Relaxed structures: Sn3GeO8

One point defect at a time was put into Sn3GeO8: O vacancy (site 1 of 4); O vacancy (site 4 of 4); Sn vacancy (site 1 of 3). The perfect cell has 24 atoms. Its lattice was held, and the atoms relaxed.

A neutral O vacancy (site 1 of 4) in Sn3GeO8 (Pmmm), 24-atom cell, relaxed in r2SCAN (VASP):
{"group": "Cmm2", "cell": {"a": 6.266, "b": 13.326, "c": 6.595}, "sites": [["Ge", "2a", 0, 0, 0.0071], ["Ge", "2b", 0, 0.5, 0.0181], ["O", "2a", 0, 0, 0.2996], ["O", "2a", 0, 0, 0.7149], ["O", "2b", 0, 0.5, 0.289], ["O", "4e", 0, 0.2478, 0.1904], ["O", "4e", 0, 0.249, 0.8019], ["O", "8f", 0.2459, 0.409, 0.9938], ["O", "8f", 0.2475, 0.3473, 0.4978], ["Sn", "4c", 0.25, 0.25, 0.9959], ["Sn", "4d", 0.2393, 0.5, 0.515], ["Sn", "4e", 0, 0.248, 0.4959]]}

A neutral O vacancy (site 1 of 4) in Sn3GeO8 (Pmmm), 24-atom cell, relaxed in PBEsol (VASP):
{"group": "Cmm2", "cell": {"a": 6.286, "b": 13.345, "c": 6.607}, "sites": [["Ge", "2a", 0, 0, 0.0063], ["Ge", "2b", 0, 0.5, 0.0185], ["O", "2a", 0, 0, 0.3001], ["O", "2a", 0, 0, 0.7143], ["O", "2b", 0, 0.5, 0.29], ["O", "4e", 0, 0.2474, 0.1906], ["O", "4e", 0, 0.2489, 0.8027], ["O", "8f", 0.2458, 0.4092, 0.9927], ["O", "8f", 0.2472, 0.3471, 0.4983], ["Sn", "4c", 0.25, 0.25, 0.9962], ["Sn", "4d", 0.2405, 0.5, 0.514], ["Sn", "4e", 0, 0.2478, 0.4965]]}

A neutral O vacancy (site 4 of 4) in Sn3GeO8 (Pmmm), 24-atom cell, relaxed in r2SCAN (VASP):
23
Lattice="6.266 0 0 0 -6.595 0 -3.133 0 -6.6631" pbc="T T T"
Sn -1.639 -3.298 -6.554
Sn 1.639 -3.298 -6.554
O 0 -3.298 -5.325
O 0 0 -4.564
O 3.133 0 -4.569
O -1.583 -4.666 -3.375
O 1.583 -4.666 -3.375
O -1.583 -1.929 -3.375
O 1.583 -1.929 -3.375
Ge -1.574 0 -3.362
Ge 1.574 0 -3.362
Sn 0 -3.298 -3.329
Sn 3.133 -3.298 -3.238
O 0 0 -2.149
O 3.133 0 -2.138
O 0 -3.298 -1.335
O 3.133 -3.298 -1.216
O 1.561 -5.316 -0.004
O 4.705 -5.316 -0.004
O 1.561 -1.279 -0.004
O 4.705 -1.279 -0.004
Sn 0 0 -0.036
Sn 3.133 0 -0.022

A neutral O vacancy (site 4 of 4) in Sn3GeO8 (Pmmm), 24-atom cell, relaxed in PBEsol (VASP):
23
Lattice="6.286 0 0 0 -6.6074 0 -3.143 0 -6.6723" pbc="T T T"
Sn -1.648 -3.304 -6.553
Sn 1.648 -3.304 -6.553
O 0 -3.304 -5.331
O 0 0 -4.569
O 3.143 0 -4.577
O -1.593 -4.669 -3.391
O 1.593 -4.669 -3.391
O -1.593 -1.938 -3.391
O 1.593 -1.938 -3.391
Ge -1.581 0 -3.371
Ge 1.581 0 -3.371
Sn 0 -3.304 -3.333
Sn 3.143 -3.304 -3.213
O 0 0 -2.157
O 3.143 0 -2.145
O 0 -3.304 -1.334
O 3.143 -3.304 -1.197
O 1.565 -5.327 -0.006
O 4.721 -5.327 -0.006
O 1.565 -1.28 -0.006
O 4.721 -1.28 -0.006
Sn 0 0 -0.039
Sn 3.143 0 -0.022

A neutral Sn vacancy (site 1 of 3) in Sn3GeO8 (Pmmm), 24-atom cell, spin-polarized, relaxed in r2SCAN (VASP):
{"group": "Cmmm", "cell": {"a": 6.266, "b": 13.326, "c": 6.595}, "sites": [["Ge", "4e", 0.25, 0.25, 0], ["O", "4i", 0, 0.1675, 0], ["O", "4i", 0, 0.3361, 0], ["O", "4j", 0, 0.0985, 0.5], ["O", "4j", 0, 0.4006, 0.5], ["O", "8m", 0.25, 0.25, 0.2917], ["O", "8o", 0.2399, 0.5, 0.196], ["Sn", "2b", 0, 0.5, 0], ["Sn", "4h", 0.2477, 0, 0.5], ["Sn", "4j", 0, 0.2488, 0.5]]}

A neutral Sn vacancy (site 1 of 3) in Sn3GeO8 (Pmmm), 24-atom cell, spin-polarized, relaxed in PBEsol (VASP):
{"group": "Cmmm", "cell": {"a": 6.286, "b": 13.345, "c": 6.607}, "sites": [["Ge", "4e", 0.25, 0.25, 0], ["O", "4i", 0, 0.1665, 0], ["O", "4i", 0, 0.3396, 0], ["O", "4j", 0, 0.0986, 0.5], ["O", "4j", 0, 0.4005, 0.5], ["O", "8m", 0.25, 0.25, 0.2919], ["O", "8o", 0.2444, 0.5, 0.1955], ["Sn", "2b", 0, 0.5, 0], ["Sn", "4h", 0.2484, 0, 0.5], ["Sn", "4j", 0, 0.249, 0.5]]}
